Computed properties of Y3AgAu2Mg3 (Amm2)

Y3AgAu2Mg3 was derived from YAgGe (P-62m) by replacing Ge by Mg, then replacing 66.7% of the Ag by Au in an ordered pattern.

r2SCAN: meta-GGA DFT (our DFT code), gave the structure
PBEsol: plane-wave DFT (our DFT code), relaxed for itself

Computing times, on virtual CPUs of a shared Intel Xeon (Granite Rapids) server
Method | k-points | One run
r2SCAN (our DFT code) | 5×5×6 | 3.6 min on 1 CPU
r2SCAN (VASP) | 5×5×6 | not given
PBEsol (our DFT code) | 5×5×6 | 2.9 min on 1 CPU
r2SCAN+rVV10 (VASP) | 5×5×6 | not given
One run is the wall time to compute the 9-atom cell from scratch, at fixed geometry with those k-points, plus any analysis of its bands, orbitals and charges, which differs between methods.

A machine-learned potential finds that this structure, once disturbed, distorts and gains at least 38 meV per atom. The density of states is a broadened average over interpolated bands, and can be 20% or more from the value at the Fermi level itself.

Formation energy (eV/atom): r2SCAN gives −0.354, PBEsol gives −0.342
Volume per atom (Å³): r2SCAN gives 22.66, PBEsol gives 21.96
Density of states within 0.4 eV of E_F (states/eV per atom): r2SCAN gives 0.78, PBEsol gives 0.82

It has no band gap in r2SCAN. The machine-learned potential SevenNet-l3i5 has no result, as it relaxes the crystal to another structure.

The crystal is orthorhombic, Amm2 (No. 38), with a = 4.478 Å, b = 12.235 Å, c = 7.447 Å. Its sites are Mg 4e (1/2, 0.3302, 0.000), 2a (0, 0, 0.001); Y 4d (0, 0.2782, 0.273), 2a (0, 0, 0.418); Au 4e (1/2, 0.1229, 0.137); Ag 2b (1/2, 0, 0.761).